Relaxed structures: Na3CuO2

In Na3CuO2, one Na atom in 12 (4-fold site) was replaced by Ca or Cd. All runs used one cell of 24 atoms, in which the atoms and the lattice relaxed.

Na3CuO2 (C2/c), relaxed in PBEsol (VASP):
{"group": "C2/c", "cell": {"a": 7.93, "b": 10.442, "c": 5.276, "beta": 131.69}, "sites": [["Cu", "4d", 0.25, 0.25, 0.5], ["Na", "4e", 0, 0.0126, 0.25], ["Na", "4e", 0, 0.25, 0.75], ["Na", "4e", 0, 0.4874, 0.25], ["O", "8f", 0.25, 0.1248, 0.2492]]}

Ca substituting for Na (4-fold site) in Na3CuO2 (C2/c), 1 in 12, relaxed in PBEsol (VASP):
24
Lattice="-5.33 2.6604 2.9928 -5.33 -2.6604 -2.9928 0 -5.3255 5.9898" pbc="T T T"
Cu -5.3 -2.664 -2.902
O -4.048 -1.281 -0.06
Cu -5.363 -2.659 -0.012
Na -5.33 -5.311 1.405
Na -7.862 -2.662 1.498
Na -2.872 -2.662 1.498
Na -8.142 -0.03 1.518
Na -2.52 0.014 1.514
Na -5.33 -0.013 1.591
Cu -5.363 -2.666 3.008
O -6.679 -1.334 3.003
O -1.349 -1.33 2.986
O -4.014 1.314 3.027
O -6.581 -6.596 3.085
O -4.048 -4.043 3.056
Na -8.301 -5.325 4.493
Ca -5.298 -5.325 4.493
Na -2.275 -5.325 4.493
Na -7.849 -2.678 4.475
Na -2.812 -2.634 4.47
Na -5.36 -0.002 4.491
O -6.581 -4.054 5.9
Cu -5.3 -2.66 5.898
O -4.014 -1.318 5.955

Cd substituting for Na (4-fold site) in Na3CuO2 (C2/c), 1 in 12, relaxed in PBEsol (VASP):
24
Lattice="-5.2996 2.6365 2.9751 -5.2996 -2.6365 -2.9751 0 -5.2857 5.9613" pbc="T T T"
Cu -5.274 -2.616 -2.916
Cu -5.326 -2.626 -0.001
O -9.29 -1.327 0.029
O -3.979 -1.3 0.006
Na -5.301 -5.276 1.445
Na -7.82 -2.641 1.492
Na -2.792 -2.641 1.492
Na -8.095 -0.013 1.493
Na -5.301 -0.007 1.539
Na -2.509 0.03 1.51
O -6.6 -6.558 3.012
O -3.979 -3.982 2.977
Cu -5.326 -2.656 2.984
O -6.638 -1.327 2.99
O -1.338 -1.319 2.969
Na -7.808 -2.676 4.448
Na -8.181 -5.284 4.472
Cd -5.27 -5.284 4.472
Na -2.389 -5.284 4.472
Na -2.795 -2.633 4.466
Na -5.313 -0.005 4.467
O -6.6 -4.01 5.932
Cu -5.274 -2.667 5.899
O -3.99 -1.319 5.93
